Relaxed structures: Tl

In pure Tl, every Tl atom was replaced by Mg or Al. Each began in the structure of Tl, and the atoms and the lattice relaxed within its symmetry.

Tl (P63/mmc), relaxed in revPBE (SIESTA):
{"group": "P6_3/mmc", "cell": {"a": 3.721, "c": 5.63}, "sites": [["Tl", "2c", "1/3", "2/3", 0.25]]}

Mg (P63/mmc), relaxed in PBE (GPAW):
{"group": "P6_3/mmc", "cell": {"a": 3.206, "c": 5.12}, "sites": [["Mg", "2c", "1/3", "2/3", 0.25]]}
